Crystal record: CuCoSeTe (R3m)

CuCoSeTe was derived from CuFeSeTe (R3m; itself made from MnSe by substitution) by replacing Fe by Co.

Method
We optimised the atoms and lattice with plane-wave PBEsol in VASP, keeping the symmetry. For comparison we relaxed it with the machine-learned potential PET-OMat-S.

Computing times, on virtual CPUs of a shared server
Method | k-points | One run
PBEsol (VASP) | 12×12×12 | 3.2 min on 1 CPU
PET-OMat-S | n/a | under 1 s on 1 CPU
One run is the wall time to compute the 4-atom cell from scratch, at fixed geometry with those k-points, plus any analysis of its bands, orbitals and charges, which differs between methods.

The density of states is a broadened average over interpolated bands, and can be 20% or more from the value at the Fermi level itself. The properties listed below are for a state with no moment on Co. The Fermi velocity is from interpolated bands, which at times puts it 10 to 20% too low.

Structure
Trigonal, R3m (No. 160, hexagonal axes), with a = 3.602 Å, c = 17.927 Å
Co 3a (0, 0, 0.9919)
Cu 3a (0, 0, 0.5094)
Se 3a (0, 0, 0.2575)
Te 3a (0, 0, 0.7412)

Properties
Property | PBEsol | PET-OMat-S
Formation energy (eV/atom) | −0.041 | 0.001
Volume per atom (Å³) | 16.79 | 17.76
Bulk modulus (GPa) | n/a | 83
Density of states at E_F (states/eV per atom) | 0.65 | n/a
Mean Fermi velocity (10⁵ m/s) | 3.9 | n/a

It has no band gap in PBEsol.

Stability
At 0 K, PET-OMat-S finds no imaginary vibration in a supercell of 32 atoms.